Relaxed structures: Cu2O

In Cu2O, one Cu atom in 16 was replaced by Mn, Zn or Pb. All runs used one cell of 24 atoms, in which the atoms and the lattice relaxed.

Mn substituting for Cu in Cu2O (Pn-3m), 1 in 16, spin-polarized, relaxed in PBEsol (VASP):
{"group": "R-3m", "cell": {"a": 12.204, "c": 7.112}, "sites": [["Cu", "9d", 0, 0.5, 0.5], ["Cu", "18g", 0, 0.2492, 0.5], ["Cu", "18h", 0.084, 0.1681, 0.1699], ["Mn", "3b", 0, 0, 0.5], ["O", "6c", 0, 0, 0.2361], ["O", "18h", 0.0004, 0.5002, 0.757]]}

Zn substituting for Cu in Cu2O (Pn-3m), 1 in 16, relaxed in PBEsol (VASP):
{"group": "R-3m", "cell": {"a": 11.486, "c": 8.02}, "sites": [["Cu", "9e", 0, 0.5, 0], ["Cu", "18f", 0, 0.2447, 0], ["Cu", "18h", 0.0828, 0.1656, 0.6508], ["O", "6c", 0, 0, 0.2453], ["O", "18h", 0.0036, 0.5018, 0.7701], ["Zn", "3a", 0, 0, 0]]}

Pb substituting for Cu in Cu2O (Pn-3m), 1 in 16, relaxed in PBEsol (VASP):
{"group": "R-3m", "cell": {"a": 11.49, "c": 8.353}, "sites": [["Cu", "9e", 0, 0.5, 0], ["Cu", "18f", 0, 0.2526, 0], ["Cu", "18h", 0.0848, 0.1697, 0.631], ["O", "6c", 0, 0, 0.2852], ["O", "18h", 0.0105, 0.5053, 0.7771], ["Pb", "3a", 0, 0, 0]]}
